Relaxed structures: Al5P4As

The amount of Ge in Al5P4As was varied, by putting it in place of one Al atom (site 2 of 5) in cells of 30 and 10 atoms. In each cell the atoms and the lattice relaxed.

Al5P4As (R3m), relaxed in revTPSS (VASP):
{"group": "R3m", "cell": {"a": 3.904, "c": 47.819}, "sites": [["Al", "3a", 0, 0, 0.0016], ["Al", "3a", 0, 0, 0.1992], ["Al", "3a", 0, 0, 0.4008], ["Al", "3a", 0, 0, 0.5984], ["Al", "3a", 0, 0, 0.8], ["As", "3a", 0, 0, 0.9502], ["P", "3a", 0, 0, 0.1496], ["P", "3a", 0, 0, 0.3511], ["P", "3a", 0, 0, 0.5488], ["P", "3a", 0, 0, 0.7503]]}

Ge substituting for Al (site 2 of 5) in Al5P4As (R3m), 6.67% Ge, spin-polarized, relaxed in PBE (VASP):
30
Lattice="-5.9082 -3.4115 -0.0004 -5.9078 3.4109 -0.0008 1.9679 -1.1361 -15.9571" pbc="T T T"
As -5.907 -1.142 -13.576
As -1.965 -1.136 -13.575
As -3.945 2.277 -13.576
Al -3.937 -2.273 -12.689
Al -5.908 1.135 -12.689
Al -1.971 1.138 -12.695
P -3.938 -2.273 -10.306
P -5.909 1.136 -10.306
P -1.972 1.138 -10.314
Al -7.878 -0.003 -9.537
Al -3.936 0.001 -9.536
Al -0.003 0.002 -9.54
P -0.005 0.003 -7.151
P -7.877 -0.008 -7.149
P -3.931 0.003 -7.149
Al -5.899 -1.134 -6.387
Al -1.968 -1.147 -6.386
Al -3.947 2.279 -6.383
P -1.971 -1.207 -4.003
P -5.849 -1.101 -4.003
P -4.005 2.312 -3.997
Ge -1.973 1.139 -3.29
Al -3.94 -2.269 -3.206
Al -5.914 1.135 -3.206
P -1.969 1.137 -0.864
P -3.939 -2.274 -0.838
P -5.908 1.136 -0.838
Al -7.877 0.004 -0.093
Al -3.943 -0.003 -0.092
Al 0.004 -0.003 -0.092

Ge substituting for Al (site 2 of 5) in Al5P4As (R3m), 6.67% Ge, spin-polarized, relaxed in revTPSS (VASP):
30
Lattice="-5.875 -3.3896 -0.0006 -5.877 3.3931 -0.0012 1.9567 -1.1297 -15.8475" pbc="T T T"
As -5.875 -1.137 -13.487
As -1.951 -1.126 -13.487
As -3.927 2.267 -13.488
Al -3.914 -2.257 -12.61
Al -5.877 1.129 -12.61
Al -1.964 1.134 -12.616
P -3.916 -2.257 -10.238
P -5.878 1.131 -10.239
P -1.963 1.134 -10.245
Al -7.837 0.001 -9.472
Al -3.917 0.004 -9.472
Al -0.004 0.002 -9.479
P -7.834 -0.004 -7.095
P -3.912 0.004 -7.095
P -0.004 0.003 -7.1
Al -5.87 -1.127 -6.341
Al -1.957 -1.136 -6.341
Al -3.925 2.266 -6.338
P -1.958 -1.193 -3.966
P -5.821 -1.097 -3.967
P -3.981 2.299 -3.962
Ge -1.965 1.135 -3.284
Al -3.919 -2.253 -3.17
Al -5.883 1.131 -3.171
P -1.957 1.13 -0.879
P -3.914 -2.26 -0.821
P -5.875 1.13 -0.822
Al -7.833 0.004 -0.094
Al -3.918 -0.001 -0.094
Al 0.003 -0.002 -0.095

Ge substituting for Al (site 2 of 5) in Al5P4As (R3m), 20% Ge, relaxed in PBE (VASP):
10
Lattice="-3.9691 0 0 1.9845 -3.4373 0 1.9845 1.1458 15.7925" pbc="T T T"
As 0 0 2.352
Al -1.985 -1.146 3.227
P -1.985 -1.146 5.606
Al 0 -2.292 6.35
P 0 -2.292 8.745
Al 0 0 9.463
P 0 0 11.871
Ge 1.985 -1.146 12.561
P 1.985 -1.146 14.95
Al 0 -2.292 15.682

Ge substituting for Al (site 2 of 5) in Al5P4As (R3m), 20% Ge, relaxed in revTPSS (VASP):
10
Lattice="-3.9508 0 0 1.9754 -3.4215 0 1.9754 1.1405 15.6355" pbc="T T T"
As 0 0 2.323
Al -1.975 -1.141 3.186
P -1.975 -1.141 5.552
Al 0 -2.281 6.285
P 0 -2.281 8.671
Al 0 0 9.37
P 0 0 11.768
Ge 1.975 -1.141 12.434
P 1.975 -1.141 14.798
Al 0 -2.281 15.517
